Ca3LaIn4 (I-4m2)

Ca3LaIn4 was modelled from CaIn (I4/mmm) by replacing 25% of the Ca by La in an ordered pattern.

Structure relaxed by PBEsol in the program VASP. Relaxed separately: the machine-learned potential PET-OMat-S.

Computing times, on virtual CPUs of a shared server
Method | k-points | One run
PBEsol (VASP) | 7×7×7 | 3.8 min on 2 CPUs
PET-OMat-S | n/a | under 1 s on 1 CPU
One run is the wall time to compute the 8-atom cell from scratch, at fixed geometry with those k-points, plus any analysis of its bands, orbitals and charges, which differs between methods.

The density of states is a broadened average over interpolated bands, and can be 20% or more from the value at the Fermi level itself.

data_Ca3LaIn4
_symmetry_space_group_name_H-M 'I-4m2'
_symmetry_Int_Tables_number 119
_cell_length_a 7.303
_cell_length_b 7.303
_cell_length_c 8.412
_cell_angle_alpha 90
_cell_angle_beta 90
_cell_angle_gamma 90
loop_
_atom_site_label
_atom_site_fract_x
_atom_site_fract_y
_atom_site_fract_z
La1 0 0.5 0.25
Ca1 0.5 0 0.25
Ca2 0 0 0.297
In1 0.2141 0.2141 0

Formation energy (eV/atom): PBEsol gives −0.522, PET-OMat-S gives −0.501
Volume per atom (Å³): PBEsol gives 28.04, PET-OMat-S gives 29.54
Bulk modulus (GPa): PET-OMat-S gives 37
Density of states within 0.4 eV of E_F (states/eV per atom): PBEsol gives 0.56

It has no band gap in PBEsol, and the states at the Fermi level are mainly In p and Ca d.

At 0 K, PET-OMat-S finds no imaginary vibration in a supercell of 64 atoms.